Crystal record: Hg3ZnSeTe3 (Pmm2)

The starting structure is that of HgTe (F-43m), with 1/4 of the Te replaced by Se and 1/4 of the Hg replaced by Zn in one ordered arrangement.

Structure relaxed by PBEsol in the program VASP. Relaxed separately: the hybrid HSE06 (VASP), the machine-learned potential PET-MAD-S 1.6 and r2SCAN (GPAW).

Computing times, on virtual CPUs of a shared Intel Xeon server
Method | k-points | One run
PBEsol (VASP) | 6×3×4 | not given
r2SCAN (GPAW) | 6×3×4 | 2.8 min on 6 CPUs
B1WC (VASP) | 4×2×3 | not given
HSE06 (VASP) | 4×2×3 | not given
PET-MAD-S 1.6 | n/a | under 1 s on 1 CPU
One run is the wall time to compute the 8-atom cell from scratch, at fixed geometry with those k-points, plus any analysis of its bands, orbitals and charges, which differs between methods. Semilocal runs correct the energies, forces and stresses of B1WC (VASP) and HSE06 (VASP) for a coarse k-mesh, and a single run's time leaves them out.

Spin-orbit coupling is left out of the properties listed below, though the crystal holds Hg and Te. The HSE06 k-mesh is coarse, which can put its gap about 0.1 eV off.

The crystal is orthorhombic (Pmm2). Its primitive cell in extended XYZ format, in Å:
8
Lattice="4.4578 0 0 0 8.9193 0 0 0 6.3218" pbc="T T T"
Zn 2.229 0 3.218
Se 0 4.46 1.52
Te 2.229 6.737 4.671
Te 2.229 2.182 4.671
Te 0 0 1.772
Hg 0 6.693 0.05
Hg 2.229 4.46 3.015
Hg 0 2.227 0.05

Zn has 4 Te at 2.62 to 2.66 Å.

Property | PBEsol | HSE06 | PET-MAD-S 1.6 | r2SCAN
Band gap (eV) | 0.00 | 0.30 | n/a | 0.00
Formation energy (eV/atom) | −0.216 | −0.362 | −0.317 | −0.321
Volume per atom (Å³) | 31.42 | 32.13 | 32.19 | 32.12
Bulk modulus (GPa) | 46 | n/a | 43 | 45
Shear modulus (GPa) | 16 | n/a | 15 | 16
Debye temperature from elasticity (K) | 155 | n/a | 150 | 154

It has no band gap in PBEsol. SCAN+rVV10 in the program VASP has no result, as its relaxation didn't settle in 14 steps.

At 0 K, PBEsol finds no imaginary vibration at the zone centre.